Relaxed structures: TiTa2Nb2N5

Biaxial strain was applied to TiTa2Nb2N5 in the (001) plane. Positive strain is tensile. Indices refer to the conventional cell of the ordered crystal (C2/m). On the tetragonal axes of the simpler crystal in which Nb and Ta aren't told apart, (001) is of the type {110}. The atoms and the rest of the lattice relaxed, so that the only stress is the imposed one.

TiTa2Nb2N5 (C2/m), relaxed in PBE (VASP):
{"group": "C2/m", "cell": {"a": 9.873, "b": 4.352, "c": 6.939, "beta": 134.6}, "sites": [["N", "2b", 0, 0.5, 0], ["N", "4i", 0.0759, 0, 0.3723], ["N", "4i", 0.1991, 0.5, 0.8114], ["Nb", "4i", 0.118, 0.5, 0.4178], ["Ta", "4i", 0.211, 0, 0.7902], ["Ti", "2a", 0, 0, 0]]}

TiTa2Nb2N5 (C2/m), -1% biaxial strain in the (001) plane, relaxed in PBE (VASP):
{"group": "C2/m", "cell": {"a": 9.774, "b": 4.309, "c": 6.916, "beta": 133.95}, "sites": [["N", "2b", 0, 0.5, 0], ["N", "4i", 0.0762, 0, 0.3712], ["N", "4i", 0.2003, 0.5, 0.8135], ["Nb", "4i", 0.1171, 0.5, 0.4176], ["Ta", "4i", 0.2099, 0, 0.7879], ["Ti", "2a", 0, 0, 0]]}

TiTa2Nb2N5 (C2/m), -0.5% biaxial strain in the (001) plane, relaxed in PBE (VASP):
{"group": "C2/m", "cell": {"a": 9.824, "b": 4.331, "c": 6.927, "beta": 134.28}, "sites": [["N", "2b", 0, 0.5, 0], ["N", "4i", 0.076, 0, 0.3718], ["N", "4i", 0.1997, 0.5, 0.8124], ["Nb", "4i", 0.1176, 0.5, 0.4177], ["Ta", "4i", 0.2105, 0, 0.7891], ["Ti", "2a", 0, 0, 0]]}

TiTa2Nb2N5 (C2/m), +0.5% biaxial strain in the (001) plane, relaxed in PBE (VASP):
{"group": "C2/m", "cell": {"a": 9.845, "b": 4.374, "c": 6.952, "beta": 134.47}, "sites": [["N", "2b", 0, 0.5, 0], ["N", "4i", 0.0758, 0, 0.7787], ["N", "4i", 0.1985, 0.5, 0.5866], ["Nb", "4i", 0.1185, 0.5, 0.8189], ["Ta", "4i", 0.2115, 0, 0.6318], ["Ti", "2a", 0, 0, 0]]}

TiTa2Nb2N5 (C2/m), +1% biaxial strain in the (001) plane, relaxed in PBE (VASP):
{"group": "C2/m", "cell": {"a": 9.81, "b": 4.396, "c": 6.965, "beta": 134.29}, "sites": [["N", "2b", 0, 0.5, 0], ["N", "4i", 0.0758, 0, 0.7781], ["N", "4i", 0.198, 0.5, 0.5864], ["Nb", "4i", 0.1189, 0.5, 0.8196], ["Ta", "4i", 0.212, 0, 0.6317], ["Ti", "2a", 0, 0, 0]]}

TiTa2Nb2N5 (C2/m), +1% biaxial strain in the (001) plane, other dimensions held, relaxed in PBE (VASP):
{"group": "C2/m", "cell": {"a": 9.881, "b": 4.396, "c": 6.974, "beta": 134.37}, "sites": [["N", "2b", 0, 0.5, 0], ["N", "4i", 0.0756, 0, 0.7777], ["N", "4i", 0.1983, 0.5, 0.5866], ["Nb", "4i", 0.119, 0.5, 0.8198], ["Ta", "4i", 0.2122, 0, 0.6325], ["Ti", "2a", 0, 0, 0]]}
